Relaxed structures: Cu2InGaTe4

Biaxial strain was applied to Cu2InGaTe4 in the (001) plane. Positive strain is tensile. The atoms and the rest of the lattice relaxed, so that the only stress is the imposed one.

Cu2InGaTe4 (I-42m), relaxed in WC (Quantum ESPRESSO):
{"group": "I-42m", "cell": {"a": 6.117, "c": 12.127}, "sites": [["Cu", "4d", 0, 0.5, 0.25], ["Ga", "2b", 0, 0, 0.5], ["In", "2a", 0, 0, 0], ["Te", "8i", 0.2379, 0.2379, 0.6381]]}

Cu2InGaTe4 (I-42m), relaxed in N12 (VASP):
{"group": "I-42m", "cell": {"a": 6.12, "c": 12.157}, "sites": [["Cu", "4d", 0, 0.5, 0.25], ["Ga", "2b", 0, 0, 0.5], ["In", "2a", 0, 0, 0], ["Te", "8i", 0.2379, 0.2379, 0.6366]]}

Cu2InGaTe4 (I-42m), relaxed in r2SCAN+D3(BJ)-ATM+SOC (our DFT code):
{"group": "I-42m", "cell": {"a": 6.114, "c": 12.161}, "sites": [["Cu", "4d", 0, 0.5, 0.25], ["Ga", "2b", 0, 0, 0.5], ["In", "2a", 0, 0, 0], ["Te", "8i", 0.2377, 0.2377, 0.6368]]}

Cu2InGaTe4 (I-42m), relaxed in HSE06 (our DFT code):
{"group": "I-42m", "cell": {"a": 6.152, "c": 12.281}, "sites": [["Cu", "4d", 0, 0.5, 0.25], ["Ga", "2b", 0, 0, 0.5], ["In", "2a", 0, 0, 0], ["Te", "8i", 0.2381, 0.2381, 0.6346]]}

Cu2InGaTe4 (I-42m), relaxed in LDA (SIESTA):
{"group": "I-42m", "cell": {"a": 6.096, "c": 12.036}, "sites": [["Cu", "4d", 0, 0.5, 0.25], ["Ga", "2b", 0, 0, 0.5], ["In", "2a", 0, 0, 0], ["Te", "8i", 0.2381, 0.2381, 0.6378]]}

Cu2InGaTe4 (I-42m), +0.5% biaxial strain in the (001) plane, relaxed in r2SCAN (our DFT code):
{"group": "I-42m", "cell": {"a": 6.172, "c": 12.142}, "sites": [["Cu", "4d", 0, 0.5, 0.25], ["Ga", "2b", 0, 0, 0.5], ["In", "2a", 0, 0, 0], ["Te", "8i", 0.2377, 0.2377, 0.6368]]}

Cu2InGaTe4 (I-42m), +0.5% biaxial strain in the (001) plane, relaxed in PBEsol (our DFT code):
{"group": "I-42m", "cell": {"a": 6.132, "c": 12.021}, "sites": [["Cu", "4d", 0, 0.5, 0.25], ["Ga", "2b", 0, 0, 0.5], ["In", "2a", 0, 0, 0], ["Te", "8i", 0.2379, 0.2379, 0.6386]]}

Cu2InGaTe4 (I-42m), +0.5% biaxial strain in the (001) plane, relaxed in N12 (VASP):
{"group": "I-42m", "cell": {"a": 6.15, "c": 12.088}, "sites": [["Cu", "4d", 0, 0.5, 0.25], ["Ga", "2b", 0, 0, 0.5], ["In", "2a", 0, 0, 0], ["Te", "8i", 0.2379, 0.2379, 0.6368]]}

Cu2InGaTe4 (I-42m), +0.5% biaxial strain in the (001) plane, relaxed in r2SCAN+D3(BJ)-ATM+SOC (our DFT code):
{"group": "I-42m", "cell": {"a": 6.145, "c": 12.089}, "sites": [["Cu", "4d", 0, 0.5, 0.25], ["Ga", "2b", 0, 0, 0.5], ["In", "2a", 0, 0, 0], ["Te", "8i", 0.2377, 0.2377, 0.6369]]}

Cu2InGaTe4 (I-42m), +0.5% biaxial strain in the (001) plane, relaxed in HSE06 (our DFT code):
{"group": "I-42m", "cell": {"a": 6.183, "c": 12.212}, "sites": [["Cu", "4d", 0, 0.5, 0.25], ["Ga", "2b", 0, 0, 0.5], ["In", "2a", 0, 0, 0], ["Te", "8i", 0.2381, 0.2381, 0.6347]]}

Cu2InGaTe4 (I-42m), +0.5% biaxial strain in the (001) plane, relaxed in LDA (SIESTA):
{"group": "I-42m", "cell": {"a": 6.126, "c": 11.959}, "sites": [["Cu", "4d", 0, 0.5, 0.25], ["Ga", "2b", 0, 0, 0.5], ["In", "2a", 0, 0, 0], ["Te", "8i", 0.2382, 0.2382, 0.6381]]}

Cu2InGaTe4 (I-42m), +1% biaxial strain in the (001) plane, relaxed in r2SCAN (our DFT code):
{"group": "I-42m", "cell": {"a": 6.202, "c": 12.072}, "sites": [["Cu", "4d", 0, 0.5, 0.25], ["Ga", "2b", 0, 0, 0.5], ["In", "2a", 0, 0, 0], ["Te", "8i", 0.2377, 0.2377, 0.637]]}

Cu2InGaTe4 (I-42m), +1% biaxial strain in the (001) plane, relaxed in PBEsol (our DFT code):
{"group": "I-42m", "cell": {"a": 6.162, "c": 11.948}, "sites": [["Cu", "4d", 0, 0.5, 0.25], ["Ga", "2b", 0, 0, 0.5], ["In", "2a", 0, 0, 0], ["Te", "8i", 0.2379, 0.2379, 0.6388]]}

Cu2InGaTe4 (I-42m), +1% biaxial strain in the (001) plane, relaxed in N12 (VASP):
{"group": "I-42m", "cell": {"a": 6.181, "c": 12.019}, "sites": [["Cu", "4d", 0, 0.5, 0.25], ["Ga", "2b", 0, 0, 0.5], ["In", "2a", 0, 0, 0], ["Te", "8i", 0.238, 0.238, 0.637]]}

Cu2InGaTe4 (I-42m), +1% biaxial strain in the (001) plane, relaxed in r2SCAN+D3(BJ)-ATM+SOC (our DFT code):
{"group": "I-42m", "cell": {"a": 6.176, "c": 12.017}, "sites": [["Cu", "4d", 0, 0.5, 0.25], ["Ga", "2b", 0, 0, 0.5], ["In", "2a", 0, 0, 0], ["Te", "8i", 0.2377, 0.2377, 0.6371]]}

Cu2InGaTe4 (I-42m), +1% biaxial strain in the (001) plane, relaxed in HSE06 (our DFT code):
{"group": "I-42m", "cell": {"a": 6.214, "c": 12.143}, "sites": [["Cu", "4d", 0, 0.5, 0.25], ["Ga", "2b", 0, 0, 0.5], ["In", "2a", 0, 0, 0], ["Te", "8i", 0.2381, 0.2381, 0.6349]]}

Cu2InGaTe4 (I-42m), +1% biaxial strain in the (001) plane, relaxed in LDA (SIESTA):
{"group": "I-42m", "cell": {"a": 6.157, "c": 11.882}, "sites": [["Cu", "4d", 0, 0.5, 0.25], ["Ga", "2b", 0, 0, 0.5], ["In", "2a", 0, 0, 0], ["Te", "8i", 0.2382, 0.2382, 0.6383]]}

Cu2InGaTe4 (I-42m), +1.5% biaxial strain in the (001) plane, relaxed in r2SCAN (our DFT code):
{"group": "I-42m", "cell": {"a": 6.233, "c": 12.001}, "sites": [["Cu", "4d", 0, 0.5, 0.25], ["Ga", "2b", 0, 0, 0.5], ["In", "2a", 0, 0, 0], ["Te", "8i", 0.2377, 0.2377, 0.6372]]}

Cu2InGaTe4 (I-42m), +1.5% biaxial strain in the (001) plane, relaxed in PBEsol (our DFT code):
{"group": "I-42m", "cell": {"a": 6.193, "c": 11.874}, "sites": [["Cu", "4d", 0, 0.5, 0.25], ["Ga", "2b", 0, 0, 0.5], ["In", "2a", 0, 0, 0], ["Te", "8i", 0.2379, 0.2379, 0.639]]}

Cu2InGaTe4 (I-42m), +1.5% biaxial strain in the (001) plane, relaxed in WC (Quantum ESPRESSO):
{"group": "I-42m", "cell": {"a": 6.209, "c": 11.901}, "sites": [["Cu", "4d", 0, 0.5, 0.25], ["Ga", "2b", 0, 0, 0.5], ["In", "2a", 0, 0, 0], ["Te", "8i", 0.238, 0.238, 0.6387]]}

Cu2InGaTe4 (I-42m), +1.5% biaxial strain in the (001) plane, relaxed in N12 (VASP):
{"group": "I-42m", "cell": {"a": 6.211, "c": 11.948}, "sites": [["Cu", "4d", 0, 0.5, 0.25], ["Ga", "2b", 0, 0, 0.5], ["In", "2a", 0, 0, 0], ["Te", "8i", 0.238, 0.238, 0.6372]]}

Cu2InGaTe4 (I-42m), +1.5% biaxial strain in the (001) plane, relaxed in r2SCAN+D3(BJ)-ATM+SOC (our DFT code):
{"group": "I-42m", "cell": {"a": 6.206, "c": 11.944}, "sites": [["Cu", "4d", 0, 0.5, 0.25], ["Ga", "2b", 0, 0, 0.5], ["In", "2a", 0, 0, 0], ["Te", "8i", 0.2377, 0.2377, 0.6373]]}

Cu2InGaTe4 (I-42m), +1.5% biaxial strain in the (001) plane, relaxed in HSE06 (our DFT code):
{"group": "I-42m", "cell": {"a": 6.245, "c": 12.074}, "sites": [["Cu", "4d", 0, 0.5, 0.25], ["Ga", "2b", 0, 0, 0.5], ["In", "2a", 0, 0, 0], ["Te", "8i", 0.2381, 0.2381, 0.635]]}

Cu2InGaTe4 (I-42m), +1.5% biaxial strain in the (001) plane, relaxed in LDA (SIESTA):
{"group": "I-42m", "cell": {"a": 6.187, "c": 11.804}, "sites": [["Cu", "4d", 0, 0.5, 0.25], ["Ga", "2b", 0, 0, 0.5], ["In", "2a", 0, 0, 0], ["Te", "8i", 0.2382, 0.2382, 0.6385]]}

Cu2InGaTe4 (I-42m), +1.5% biaxial strain in the (001) plane, other dimensions held, relaxed in r2SCAN (our DFT code):
{"group": "I-42m", "cell": {"a": 6.233, "c": 12.212}, "sites": [["Cu", "4d", 0, 0.5, 0.25], ["Ga", "2b", 0, 0, 0.5], ["In", "2a", 0, 0, 0], ["Te", "8i", 0.2378, 0.2378, 0.6367]]}

Cu2InGaTe4 (I-42m), +1.5% biaxial strain in the (001) plane, other dimensions held, relaxed in PBEsol (our DFT code):
{"group": "I-42m", "cell": {"a": 6.193, "c": 12.095}, "sites": [["Cu", "4d", 0, 0.5, 0.25], ["Ga", "2b", 0, 0, 0.5], ["In", "2a", 0, 0, 0], ["Te", "8i", 0.238, 0.238, 0.6386]]}

Cu2InGaTe4 (I-42m), +1.5% biaxial strain in the (001) plane, other dimensions held, relaxed in N12 (VASP):
{"group": "I-42m", "cell": {"a": 6.211, "c": 12.157}, "sites": [["Cu", "4d", 0, 0.5, 0.25], ["Ga", "2b", 0, 0, 0.5], ["In", "2a", 0, 0, 0], ["Te", "8i", 0.238, 0.238, 0.6367]]}

Cu2InGaTe4 (I-42m), +1.5% biaxial strain in the (001) plane, other dimensions held, relaxed in r2SCAN+D3(BJ)-ATM+SOC (our DFT code):
{"group": "I-42m", "cell": {"a": 6.206, "c": 12.159}, "sites": [["Cu", "4d", 0, 0.5, 0.25], ["Ga", "2b", 0, 0, 0.5], ["In", "2a", 0, 0, 0], ["Te", "8i", 0.2378, 0.2378, 0.6368]]}

Cu2InGaTe4 (I-42m), +1.5% biaxial strain in the (001) plane, other dimensions held, relaxed in HSE06 (our DFT code):
{"group": "I-42m", "cell": {"a": 6.245, "c": 12.281}, "sites": [["Cu", "4d", 0, 0.5, 0.25], ["Ga", "2b", 0, 0, 0.5], ["In", "2a", 0, 0, 0], ["Te", "8i", 0.2382, 0.2382, 0.6344]]}

Cu2InGaTe4 (I-42m), +1.5% biaxial strain in the (001) plane, other dimensions held, relaxed in LDA (SIESTA):
{"group": "I-42m", "cell": {"a": 6.187, "c": 12.036}, "sites": [["Cu", "4d", 0, 0.5, 0.25], ["Ga", "2b", 0, 0, 0.5], ["In", "2a", 0, 0, 0], ["Te", "8i", 0.2383, 0.2383, 0.6381]]}
